Relaxed structures: InGaSeTe

Biaxial strain was applied to InGaSeTe in the (0001) plane. Positive strain is tensile. The atoms and the rest of the lattice relaxed, so that the only stress is the imposed one.

InGaSeTe (P3m1), relaxed in r2SCAN+D3(BJ) (our DFT code):
{"group": "P3m1", "cell": {"a": 4.04, "c": 17.018}, "sites": [["Ga", "1b", "1/3", "2/3", 0.1711], ["Ga", "1c", "2/3", "1/3", 0.836], ["In", "1b", "1/3", "2/3", 0.3244], ["In", "1c", "2/3", "1/3", 0.6828], ["Se", "1b", "1/3", "2/3", 0.8973], ["Se", "1c", "2/3", "1/3", 0.3982], ["Te", "1b", "1/3", "2/3", 0.5938], ["Te", "1c", "2/3", "1/3", 0.0965]]}

InGaSeTe (P3m1), relaxed in rVV10 (our DFT code):
{"group": "P3m1", "cell": {"a": 4.138, "c": 16.907}, "sites": [["Ga", "1b", "1/3", "2/3", 0.1691], ["Ga", "1c", "2/3", "1/3", 0.8381], ["In", "1b", "1/3", "2/3", 0.3266], ["In", "1c", "2/3", "1/3", 0.6805], ["Se", "1b", "1/3", "2/3", 0.901], ["Se", "1c", "2/3", "1/3", 0.4021], ["Te", "1b", "1/3", "2/3", 0.59], ["Te", "1c", "2/3", "1/3", 0.0927]]}

InGaSeTe (P3m1), relaxed in LDA (GPAW):
{"group": "P3m1", "cell": {"a": 3.988, "c": 16.417}, "sites": [["Ga", "1b", "1/3", "2/3", 0.1697], ["Ga", "1c", "2/3", "1/3", 0.8373], ["In", "1b", "1/3", "2/3", 0.3262], ["In", "1c", "2/3", "1/3", 0.681], ["Se", "1b", "1/3", "2/3", 0.9015], ["Se", "1c", "2/3", "1/3", 0.403], ["Te", "1b", "1/3", "2/3", 0.5892], ["Te", "1c", "2/3", "1/3", 0.092]]}

InGaSeTe (P3m1), relaxed in vdW-DF3-opt1 (Quantum ESPRESSO):
{"group": "P3m1", "cell": {"a": 4.048, "c": 16.734}, "sites": [["Ga", "1b", "1/3", "2/3", 0.1699], ["Ga", "1c", "2/3", "1/3", 0.8374], ["In", "1b", "1/3", "2/3", 0.3259], ["In", "1c", "2/3", "1/3", 0.6814], ["Se", "1b", "1/3", "2/3", 0.9008], ["Se", "1c", "2/3", "1/3", 0.402], ["Te", "1b", "1/3", "2/3", 0.5899], ["Te", "1c", "2/3", "1/3", 0.0927]]}

InGaSeTe (P3m1), relaxed in r2SCAN+D4+SOC (our DFT code):
{"group": "P3m1", "cell": {"a": 4.046, "c": 17.1}, "sites": [["Ga", "1b", "1/3", "2/3", 0.1712], ["Ga", "1c", "2/3", "1/3", 0.836], ["In", "1b", "1/3", "2/3", 0.3239], ["In", "1c", "2/3", "1/3", 0.6834], ["Se", "1b", "1/3", "2/3", 0.8968], ["Se", "1c", "2/3", "1/3", 0.3972], ["Te", "1b", "1/3", "2/3", 0.5947], ["Te", "1c", "2/3", "1/3", 0.0969]]}

InGaSeTe (P3m1), relaxed in HSE06+D3 (VASP):
{"group": "P3m1", "cell": {"a": 4.043, "c": 17.286}, "sites": [["Ga", "1b", "1/3", "2/3", 0.1721], ["Ga", "1c", "2/3", "1/3", 0.835], ["In", "1b", "1/3", "2/3", 0.3237], ["In", "1c", "2/3", "1/3", 0.6834], ["Se", "1b", "1/3", "2/3", 0.8952], ["Se", "1c", "2/3", "1/3", 0.3956], ["Te", "1b", "1/3", "2/3", 0.5964], ["Te", "1c", "2/3", "1/3", 0.0986]]}

InGaSeTe (P3m1), relaxed in optB88-vdW (CP2K):
{"group": "P3m1", "cell": {"a": 4.132, "c": 17.107}, "sites": [["Ga", "1b", "1/3", "2/3", 0.1698], ["Ga", "1c", "2/3", "1/3", 0.8365], ["In", "1b", "1/3", "2/3", 0.3256], ["In", "1c", "2/3", "1/3", 0.6814], ["Se", "1b", "1/3", "2/3", 0.8997], ["Se", "1c", "2/3", "1/3", 0.4009], ["Te", "1b", "1/3", "2/3", 0.5921], ["Te", "1c", "2/3", "1/3", 0.0941]]}

InGaSeTe (P3m1), -0.5% biaxial strain in the (0001) plane, relaxed in r2SCAN+D3(BJ) (our DFT code):
{"group": "P3m1", "cell": {"a": 4.02, "c": 17.068}, "sites": [["Ga", "1b", "1/3", "2/3", 0.1713], ["Ga", "1c", "2/3", "1/3", 0.8358], ["In", "1b", "1/3", "2/3", 0.3241], ["In", "1c", "2/3", "1/3", 0.6831], ["Se", "1b", "1/3", "2/3", 0.8974], ["Se", "1c", "2/3", "1/3", 0.3983], ["Te", "1b", "1/3", "2/3", 0.5936], ["Te", "1c", "2/3", "1/3", 0.0964]]}

InGaSeTe (P3m1), -0.5% biaxial strain in the (0001) plane, relaxed in rVV10 (our DFT code):
{"group": "P3m1", "cell": {"a": 4.117, "c": 16.96}, "sites": [["Ga", "1b", "1/3", "2/3", 0.1693], ["Ga", "1c", "2/3", "1/3", 0.8378], ["In", "1b", "1/3", "2/3", 0.3262], ["In", "1c", "2/3", "1/3", 0.6808], ["Se", "1b", "1/3", "2/3", 0.9011], ["Se", "1c", "2/3", "1/3", 0.4022], ["Te", "1b", "1/3", "2/3", 0.5899], ["Te", "1c", "2/3", "1/3", 0.0927]]}

InGaSeTe (P3m1), -0.5% biaxial strain in the (0001) plane, relaxed in LDA (GPAW):
{"group": "P3m1", "cell": {"a": 3.968, "c": 16.484}, "sites": [["Ga", "1b", "1/3", "2/3", 0.1701], ["Ga", "1c", "2/3", "1/3", 0.8368], ["In", "1b", "1/3", "2/3", 0.3259], ["In", "1c", "2/3", "1/3", 0.6813], ["Se", "1b", "1/3", "2/3", 0.9016], ["Se", "1c", "2/3", "1/3", 0.4031], ["Te", "1b", "1/3", "2/3", 0.5892], ["Te", "1c", "2/3", "1/3", 0.0921]]}

InGaSeTe (P3m1), -0.5% biaxial strain in the (0001) plane, relaxed in r2SCAN+D4+SOC (our DFT code):
{"group": "P3m1", "cell": {"a": 4.026, "c": 17.149}, "sites": [["Ga", "1b", "1/3", "2/3", 0.1714], ["Ga", "1c", "2/3", "1/3", 0.8357], ["In", "1b", "1/3", "2/3", 0.3236], ["In", "1c", "2/3", "1/3", 0.6836], ["Se", "1b", "1/3", "2/3", 0.8969], ["Se", "1c", "2/3", "1/3", 0.3974], ["Te", "1b", "1/3", "2/3", 0.5946], ["Te", "1c", "2/3", "1/3", 0.0969]]}

InGaSeTe (P3m1), -0.5% biaxial strain in the (0001) plane, relaxed in HSE06+D3 (VASP):
{"group": "P3m1", "cell": {"a": 4.023, "c": 17.233}, "sites": [["Ga", "1b", "1/3", "2/3", 0.1718], ["Ga", "1c", "2/3", "1/3", 0.8352], ["In", "1b", "1/3", "2/3", 0.3237], ["In", "1c", "2/3", "1/3", 0.6834], ["Se", "1b", "1/3", "2/3", 0.8961], ["Se", "1c", "2/3", "1/3", 0.3965], ["Te", "1b", "1/3", "2/3", 0.5955], ["Te", "1c", "2/3", "1/3", 0.0977]]}

InGaSeTe (P3m1), -1% biaxial strain in the (0001) plane, relaxed in r2SCAN+D3(BJ) (our DFT code):
{"group": "P3m1", "cell": {"a": 4.0, "c": 17.116}, "sites": [["Ga", "1b", "1/3", "2/3", 0.1715], ["Ga", "1c", "2/3", "1/3", 0.8356], ["In", "1b", "1/3", "2/3", 0.3238], ["In", "1c", "2/3", "1/3", 0.6833], ["Se", "1b", "1/3", "2/3", 0.8976], ["Se", "1c", "2/3", "1/3", 0.3985], ["Te", "1b", "1/3", "2/3", 0.5935], ["Te", "1c", "2/3", "1/3", 0.0963]]}

InGaSeTe (P3m1), -1% biaxial strain in the (0001) plane, relaxed in rVV10 (our DFT code):
{"group": "P3m1", "cell": {"a": 4.096, "c": 17.015}, "sites": [["Ga", "1b", "1/3", "2/3", 0.1696], ["Ga", "1c", "2/3", "1/3", 0.8375], ["In", "1b", "1/3", "2/3", 0.3259], ["In", "1c", "2/3", "1/3", 0.6811], ["Se", "1b", "1/3", "2/3", 0.9011], ["Se", "1c", "2/3", "1/3", 0.4024], ["Te", "1b", "1/3", "2/3", 0.5897], ["Te", "1c", "2/3", "1/3", 0.0927]]}

InGaSeTe (P3m1), -1% biaxial strain in the (0001) plane, relaxed in LDA (GPAW):
{"group": "P3m1", "cell": {"a": 3.948, "c": 16.547}, "sites": [["Ga", "1b", "1/3", "2/3", 0.1704], ["Ga", "1c", "2/3", "1/3", 0.8365], ["In", "1b", "1/3", "2/3", 0.3255], ["In", "1c", "2/3", "1/3", 0.6815], ["Se", "1b", "1/3", "2/3", 0.9017], ["Se", "1c", "2/3", "1/3", 0.4031], ["Te", "1b", "1/3", "2/3", 0.5891], ["Te", "1c", "2/3", "1/3", 0.0921]]}

InGaSeTe (P3m1), -1% biaxial strain in the (0001) plane, relaxed in r2SCAN+D4+SOC (our DFT code):
{"group": "P3m1", "cell": {"a": 4.005, "c": 17.204}, "sites": [["Ga", "1b", "1/3", "2/3", 0.1716], ["Ga", "1c", "2/3", "1/3", 0.8355], ["In", "1b", "1/3", "2/3", 0.3232], ["In", "1c", "2/3", "1/3", 0.6839], ["Se", "1b", "1/3", "2/3", 0.8971], ["Se", "1c", "2/3", "1/3", 0.3975], ["Te", "1b", "1/3", "2/3", 0.5945], ["Te", "1c", "2/3", "1/3", 0.0967]]}

InGaSeTe (P3m1), -1% biaxial strain in the (0001) plane, relaxed in HSE06+D3 (VASP):
{"group": "P3m1", "cell": {"a": 4.002, "c": 17.372}, "sites": [["Ga", "1b", "1/3", "2/3", 0.1726], ["Ga", "1c", "2/3", "1/3", 0.8345], ["In", "1b", "1/3", "2/3", 0.3233], ["In", "1c", "2/3", "1/3", 0.6838], ["Se", "1b", "1/3", "2/3", 0.8954], ["Se", "1c", "2/3", "1/3", 0.3962], ["Te", "1b", "1/3", "2/3", 0.5958], ["Te", "1c", "2/3", "1/3", 0.0984]]}

InGaSeTe (P3m1), -1% biaxial strain in the (0001) plane, relaxed in optB88-vdW (CP2K):
{"group": "P3m1", "cell": {"a": 4.09, "c": 17.214}, "sites": [["Ga", "1b", "1/3", "2/3", 0.1698], ["Ga", "1c", "2/3", "1/3", 0.8363], ["In", "1b", "1/3", "2/3", 0.3247], ["In", "1c", "2/3", "1/3", 0.6823], ["Se", "1b", "1/3", "2/3", 0.9002], ["Se", "1c", "2/3", "1/3", 0.4009], ["Te", "1b", "1/3", "2/3", 0.5922], ["Te", "1c", "2/3", "1/3", 0.0937]]}

InGaSeTe (P3m1), -1.5% biaxial strain in the (0001) plane, relaxed in r2SCAN+D3(BJ) (our DFT code):
{"group": "P3m1", "cell": {"a": 3.979, "c": 17.164}, "sites": [["Ga", "1b", "1/3", "2/3", 0.1717], ["Ga", "1c", "2/3", "1/3", 0.8353], ["In", "1b", "1/3", "2/3", 0.3235], ["In", "1c", "2/3", "1/3", 0.6836], ["Se", "1b", "1/3", "2/3", 0.8977], ["Se", "1c", "2/3", "1/3", 0.3987], ["Te", "1b", "1/3", "2/3", 0.5933], ["Te", "1c", "2/3", "1/3", 0.0962]]}

InGaSeTe (P3m1), -1.5% biaxial strain in the (0001) plane, relaxed in rVV10 (our DFT code):
{"group": "P3m1", "cell": {"a": 4.076, "c": 17.071}, "sites": [["Ga", "1b", "1/3", "2/3", 0.1699], ["Ga", "1c", "2/3", "1/3", 0.8371], ["In", "1b", "1/3", "2/3", 0.3256], ["In", "1c", "2/3", "1/3", 0.6814], ["Se", "1b", "1/3", "2/3", 0.9012], ["Se", "1c", "2/3", "1/3", 0.4025], ["Te", "1b", "1/3", "2/3", 0.5896], ["Te", "1c", "2/3", "1/3", 0.0927]]}

InGaSeTe (P3m1), -1.5% biaxial strain in the (0001) plane, relaxed in LDA (GPAW):
{"group": "P3m1", "cell": {"a": 3.928, "c": 16.598}, "sites": [["Ga", "1b", "1/3", "2/3", 0.1706], ["Ga", "1c", "2/3", "1/3", 0.8362], ["In", "1b", "1/3", "2/3", 0.3252], ["In", "1c", "2/3", "1/3", 0.6818], ["Se", "1b", "1/3", "2/3", 0.9019], ["Se", "1c", "2/3", "1/3", 0.4033], ["Te", "1b", "1/3", "2/3", 0.589], ["Te", "1c", "2/3", "1/3", 0.092]]}

InGaSeTe (P3m1), -1.5% biaxial strain in the (0001) plane, relaxed in vdW-DF3-opt1 (Quantum ESPRESSO):
{"group": "P3m1", "cell": {"a": 3.988, "c": 16.913}, "sites": [["Ga", "1b", "1/3", "2/3", 0.1707], ["Ga", "1c", "2/3", "1/3", 0.8364], ["In", "1b", "1/3", "2/3", 0.3248], ["In", "1c", "2/3", "1/3", 0.6823], ["Se", "1b", "1/3", "2/3", 0.9011], ["Se", "1c", "2/3", "1/3", 0.4023], ["Te", "1b", "1/3", "2/3", 0.5897], ["Te", "1c", "2/3", "1/3", 0.0927]]}

InGaSeTe (P3m1), -1.5% biaxial strain in the (0001) plane, relaxed in r2SCAN+D4+SOC (our DFT code):
{"group": "P3m1", "cell": {"a": 3.985, "c": 17.254}, "sites": [["Ga", "1b", "1/3", "2/3", 0.1718], ["Ga", "1c", "2/3", "1/3", 0.8353], ["In", "1b", "1/3", "2/3", 0.3229], ["In", "1c", "2/3", "1/3", 0.6842], ["Se", "1b", "1/3", "2/3", 0.8972], ["Se", "1c", "2/3", "1/3", 0.3976], ["Te", "1b", "1/3", "2/3", 0.5944], ["Te", "1c", "2/3", "1/3", 0.0966]]}

InGaSeTe (P3m1), -1.5% biaxial strain in the (0001) plane, relaxed in HSE06+D3 (VASP):
{"group": "P3m1", "cell": {"a": 3.982, "c": 17.426}, "sites": [["Ga", "1b", "1/3", "2/3", 0.173], ["Ga", "1c", "2/3", "1/3", 0.834], ["In", "1b", "1/3", "2/3", 0.3232], ["In", "1c", "2/3", "1/3", 0.6838], ["Se", "1b", "1/3", "2/3", 0.8953], ["Se", "1c", "2/3", "1/3", 0.3966], ["Te", "1b", "1/3", "2/3", 0.5955], ["Te", "1c", "2/3", "1/3", 0.0985]]}

InGaSeTe (P3m1), -1.5% biaxial strain in the (0001) plane, relaxed in optB88-vdW (CP2K):
{"group": "P3m1", "cell": {"a": 4.069, "c": 17.269}, "sites": [["Ga", "1b", "1/3", "2/3", 0.1699], ["Ga", "1c", "2/3", "1/3", 0.8362], ["In", "1b", "1/3", "2/3", 0.3241], ["In", "1c", "2/3", "1/3", 0.6828], ["Se", "1b", "1/3", "2/3", 0.9005], ["Se", "1c", "2/3", "1/3", 0.4008], ["Te", "1b", "1/3", "2/3", 0.5923], ["Te", "1c", "2/3", "1/3", 0.0934]]}

InGaSeTe (P3m1), -1.5% biaxial strain in the (0001) plane, other dimensions held, relaxed in r2SCAN+D3(BJ) (our DFT code):
{"group": "P3m1", "cell": {"a": 3.979, "c": 17.018}, "sites": [["Ga", "1b", "1/3", "2/3", 0.1711], ["Ga", "1c", "2/3", "1/3", 0.836], ["In", "1b", "1/3", "2/3", 0.324], ["In", "1c", "2/3", "1/3", 0.6832], ["Se", "1b", "1/3", "2/3", 0.8988], ["Se", "1c", "2/3", "1/3", 0.3997], ["Te", "1b", "1/3", "2/3", 0.5923], ["Te", "1c", "2/3", "1/3", 0.0951]]}

InGaSeTe (P3m1), -1.5% biaxial strain in the (0001) plane, other dimensions held, relaxed in rVV10 (our DFT code):
{"group": "P3m1", "cell": {"a": 4.076, "c": 16.906}, "sites": [["Ga", "1b", "1/3", "2/3", 0.1692], ["Ga", "1c", "2/3", "1/3", 0.838], ["In", "1b", "1/3", "2/3", 0.326], ["In", "1c", "2/3", "1/3", 0.6811], ["Se", "1b", "1/3", "2/3", 0.9023], ["Se", "1c", "2/3", "1/3", 0.4034], ["Te", "1b", "1/3", "2/3", 0.5887], ["Te", "1c", "2/3", "1/3", 0.0915]]}

InGaSeTe (P3m1), -1.5% biaxial strain in the (0001) plane, other dimensions held, relaxed in LDA (GPAW):
{"group": "P3m1", "cell": {"a": 3.928, "c": 16.418}, "sites": [["Ga", "1b", "1/3", "2/3", 0.1699], ["Ga", "1c", "2/3", "1/3", 0.837], ["In", "1b", "1/3", "2/3", 0.3258], ["In", "1c", "2/3", "1/3", 0.6813], ["Se", "1b", "1/3", "2/3", 0.9032], ["Se", "1c", "2/3", "1/3", 0.4046], ["Te", "1b", "1/3", "2/3", 0.5876], ["Te", "1c", "2/3", "1/3", 0.0907]]}

InGaSeTe (P3m1), -1.5% biaxial strain in the (0001) plane, other dimensions held, relaxed in r2SCAN+D4+SOC (our DFT code):
{"group": "P3m1", "cell": {"a": 3.985, "c": 17.099}, "sites": [["Ga", "1b", "1/3", "2/3", 0.1712], ["Ga", "1c", "2/3", "1/3", 0.8359], ["In", "1b", "1/3", "2/3", 0.3235], ["In", "1c", "2/3", "1/3", 0.6837], ["Se", "1b", "1/3", "2/3", 0.8983], ["Se", "1c", "2/3", "1/3", 0.3987], ["Te", "1b", "1/3", "2/3", 0.5932], ["Te", "1c", "2/3", "1/3", 0.0955]]}

InGaSeTe (P3m1), -1.5% biaxial strain in the (0001) plane, other dimensions held, relaxed in HSE06+D3 (VASP):
{"group": "P3m1", "cell": {"a": 3.982, "c": 17.287}, "sites": [["Ga", "1b", "1/3", "2/3", 0.1721], ["Ga", "1c", "2/3", "1/3", 0.835], ["In", "1b", "1/3", "2/3", 0.3234], ["In", "1c", "2/3", "1/3", 0.6837], ["Se", "1b", "1/3", "2/3", 0.8966], ["Se", "1c", "2/3", "1/3", 0.3972], ["Te", "1b", "1/3", "2/3", 0.5948], ["Te", "1c", "2/3", "1/3", 0.0971]]}

InGaSeTe (P3m1), -1.5% biaxial strain in the (0001) plane, other dimensions held, relaxed in optB88-vdW (CP2K):
{"group": "P3m1", "cell": {"a": 4.069, "c": 17.11}, "sites": [["Ga", "1b", "1/3", "2/3", 0.1699], ["Ga", "1c", "2/3", "1/3", 0.8363], ["In", "1b", "1/3", "2/3", 0.3251], ["In", "1c", "2/3", "1/3", 0.6819], ["Se", "1b", "1/3", "2/3", 0.901], ["Se", "1c", "2/3", "1/3", 0.4022], ["Te", "1b", "1/3", "2/3", 0.5907], ["Te", "1c", "2/3", "1/3", 0.0929]]}
